Relaxed structures: PbIn2SnO6

Hydrostatic pressure was applied to PbIn2SnO6. The atoms and the lattice relaxed at each pressure.

PbIn2SnO6 (R-3), relaxed in HSE06 (VASP):
{"group": "R-3", "cell": {"a": 5.552, "c": 17.762}, "sites": [["In", "6c", 0, 0, 0.1853], ["O", "18f", 0.0016, 0.6419, 0.7726], ["Pb", "3a", 0, 0, 0], ["Sn", "3b", 0, 0, 0.5]]}

PbIn2SnO6 (R-3), relaxed in PBEsol (VASP):
{"group": "R-3", "cell": {"a": 5.564, "c": 17.628}, "sites": [["In", "6c", 0, 0, 0.1857], ["O", "18f", 0.0031, 0.6421, 0.7715], ["Pb", "3a", 0, 0, 0], ["Sn", "3b", 0, 0, 0.5]]}

PbIn2SnO6 (R-3), at 1.5 GPa, relaxed in HSE06 (VASP):
{"group": "R-3", "cell": {"a": 5.534, "c": 17.595}, "sites": [["In", "6c", 0, 0, 0.186], ["O", "18f", 0.0015, 0.6417, 0.7721], ["Pb", "3a", 0, 0, 0], ["Sn", "3b", 0, 0, 0.5]]}

PbIn2SnO6 (R-3), at 1.5 GPa, relaxed in PBEsol (VASP):
{"group": "R-3", "cell": {"a": 5.546, "c": 17.463}, "sites": [["In", "6c", 0, 0, 0.1864], ["O", "18f", 0.0029, 0.361, 0.771], ["Pb", "3a", 0, 0, 0], ["Sn", "3b", 0, 0, 0.5]]}

PbIn2SnO6 (R-3), at 1.5 GPa, relaxed in r2SCAN (VASP):
{"group": "R-3", "cell": {"a": 5.55, "c": 17.561}, "sites": [["In", "6c", 0, 0, 0.1865], ["O", "18f", 0.0017, 0.6414, 0.7717], ["Pb", "3a", 0, 0, 0], ["Sn", "3b", 0, 0, 0.5]]}

PbIn2SnO6 (R-3), at 3 GPa, relaxed in HSE06 (VASP):
{"group": "R-3", "cell": {"a": 5.518, "c": 17.443}, "sites": [["In", "6c", 0, 0, 0.1866], ["O", "18f", 0.0013, 0.6415, 0.7716], ["Pb", "3a", 0, 0, 0], ["Sn", "3b", 0, 0, 0.5]]}

PbIn2SnO6 (R-3), at 3 GPa, relaxed in PBEsol (VASP):
{"group": "R-3", "cell": {"a": 5.529, "c": 17.31}, "sites": [["In", "6c", 0, 0, 0.187], ["O", "18f", 0.0026, 0.361, 0.7704], ["Pb", "3a", 0, 0, 0], ["Sn", "3b", 0, 0, 0.5]]}

PbIn2SnO6 (R-3), at 3 GPa, relaxed in r2SCAN (VASP):
{"group": "R-3", "cell": {"a": 5.534, "c": 17.409}, "sites": [["In", "6c", 0, 0, 0.1871], ["O", "18f", 0.0015, 0.6411, 0.7712], ["Pb", "3a", 0, 0, 0], ["Sn", "3b", 0, 0, 0.5]]}

PbIn2SnO6 (R-3), at 6 GPa, relaxed in HSE06 (VASP):
{"group": "R-3", "cell": {"a": 5.489, "c": 17.174}, "sites": [["In", "6c", 0, 0, 0.1878], ["O", "18f", 0.001, 0.36, 0.7707], ["Pb", "3a", 0, 0, 0], ["Sn", "3b", 0, 0, 0.5]]}

PbIn2SnO6 (R-3), at 6 GPa, relaxed in PBEsol (VASP):
{"group": "R-3", "cell": {"a": 5.499, "c": 17.038}, "sites": [["In", "6c", 0, 0, 0.1882], ["O", "18f", 0.002, 0.6412, 0.7695], ["Pb", "3a", 0, 0, 0], ["Sn", "3b", 0, 0, 0.5]]}

PbIn2SnO6 (R-3), at 6 GPa, relaxed in r2SCAN (VASP):
{"group": "R-3", "cell": {"a": 5.506, "c": 17.137}, "sites": [["In", "6c", 0, 0, 0.1883], ["O", "18f", 0.001, 0.3604, 0.7703], ["Pb", "3a", 0, 0, 0], ["Sn", "3b", 0, 0, 0.5]]}
